Computed properties of Ti6W3Co2Ni (Cmmm)

This crystal was modelled from Ti2WCo (P4/mmm) by replacing 33.3% of the Co by Ni in an ordered pattern.

The geometry is from r2SCAN (500 eV cutoff) under symmetry constraints. Values from the hybrid HSE06, PBEsol and the machine-learned potential PET-OMat-S follow a separate relaxation.

Computing times, on virtual CPUs of a shared AMD EPYC server
Method | k-points | One run
r2SCAN | 7×5×7 | 99 s on 1 CPU
PBEsol | 7×5×7 | 61 s on 1 CPU
r2SCAN (second run) | 7×5×7 | 60 s on 1 CPU
HSE06 | 7×5×7 | 77 s on 8 CPUs
PET-OMat-S | n/a | under 1 s on 1 CPU
One run is the wall time to compute the 12-atom cell from scratch, at fixed geometry with those k-points, plus any analysis of its bands, orbitals and charges, which differs between methods.

The properties listed below are for a state with no moment on Co or Ni. HSE06 tends to make a metal's bands too wide and its moments too large, so a GGA is often nearer to measurement. The density of states is a broadened average over interpolated bands, and can be 20% or more from the value at the Fermi level itself. A review of the runs doubts the formation energy from r2SCAN, r2SCAN (second run) and HSE06, as a missing or small moment may come from starting with too little spin, or none.

The crystal is orthorhombic (Cmmm). Its primitive cell in fractional coordinates:
a, b, c = 4.354, 6.132, 6.879 Å; α, β, γ = 90°, 71.55°, 90°
Ti 0 0.7411 0
Ti 0.332 0.7398 0.3361
Ti 0.668 0.7398 0.6639
Ti 0 0.2589 0
Ti 0.332 0.2602 0.3361
Ti 0.668 0.2602 0.6639
Ni 0.5 0.5 0
Co 0.8315 0.5 0.337
Co 0.1685 0.5 0.663
W 0.5 0 0
W 0.8337 0 0.3325
W 0.1663 0 0.6675

Property | r2SCAN | HSE06 | PBEsol | PET-OMat-S
Formation energy (eV/atom) | −0.146 | −0.060 | −0.210 | −0.196
Volume per atom (Å³) | 14.52 | 14.49 | 14.22 | 14.72
Bulk modulus (GPa) | 190 | 192 | 194 | 171
Density of states within 0.4 eV of E_F (states/eV per atom) | 0.85 | 0.62 | 0.89 | n/a
Shear modulus (GPa) | 62 | 54 | 65 | 57
Debye temperature from elasticity (K) | 349 | 325 | 356 | 333

It has no band gap in r2SCAN, and the states at the Fermi level are mainly Ti d and W d. It has none in HSE06 either.

At 0 K, PBEsol finds no imaginary vibration at the zone centre. Its r2SCAN energy of mixing from Ti2WCo and Ti2WNi in the P4/mmm structure is +28 meV/atom.